Cubic HfZrIr6B from first principles

This crystal was built from Zr2Ir6B (Fm-3m) by replacing 50% of the Zr by Hf in an ordered pattern.

VASP relaxed the cell in r2SCAN, with PBE PAW potentials (B, Zr_sv, Hf_pv, Ir), a 520 eV cutoff, Gaussian smearing of 0.1 eV. A copy was also relaxed with the hybrid HSE06 (VASP), PBEsol (Quantum ESPRESSO) and the machine-learned potential MACE-MPA-0.

Computing times, on virtual CPUs of a shared Intel Xeon server
Method | k-points | One run
r2SCAN (VASP) | 7×7×7 | not given
r2SCAN (GPAW) | 7×7×7 | 6 min on 8 CPUs
PBEsol (Quantum ESPRESSO) | 7×7×7 | not given
LAK (VASP) | 7×7×7 | not given
mBEEF (VASP) | 7×7×7 | not given
sX-LDA (VASP) | 6×6×6 | not given
HSE06 (VASP) | 6×6×6 | not given
MACE-MPA-0 | n/a | under 1 s on 1 CPU
One run is the wall time to compute the 9-atom cell from scratch, at fixed geometry with those k-points, plus any analysis of its bands, orbitals and charges, which differs between methods. sX-LDA (VASP) takes its exact exchange from every second k-point along each axis. HSE06 (VASP) takes its exact exchange from every second k-point along each axis.

HSE06 tends to make a metal's bands too wide and its moments too large, so a GGA is often nearer to measurement. The density of states is a broadened average over interpolated bands, and can be 20% or more from the value at the Fermi level itself.

The crystal is cubic (F-43m). Its primitive cell in extended XYZ format, in Å:
9
Lattice="0 4.0336 4.0336 4.0336 0 4.0336 4.0336 4.0336 0" pbc="T T T"
B 0 0 0
Hf 2.017 2.017 2.017
Zr 6.05 6.05 6.05
Ir 2.081 4.034 4.034
Ir 5.986 4.034 4.034
Ir 4.034 2.081 4.034
Ir 4.034 5.986 4.034
Ir 4.034 4.034 2.081
Ir 4.034 4.034 5.986

Method | Formation energy (eV/atom) | Volume per atom (Å³) | Bulk modulus (GPa) | Density of states within 0.4 eV of E_F (states/eV per atom)
r2SCAN | −0.920 | 14.58 | n/a | 0.36
HSE06 | −1.030 | 14.41 | n/a | 0.28
PBEsol | −0.843 | 14.33 | n/a | 0.37
MACE-MPA-0 | −0.839 | 14.77 | 291 | n/a

It has no band gap in r2SCAN, and the states at the Fermi level are mainly Ir d. It has none in sX-LDA or HSE06 either.

At 0 K, MACE-MPA-0 finds no imaginary vibration in a supercell of 72 atoms.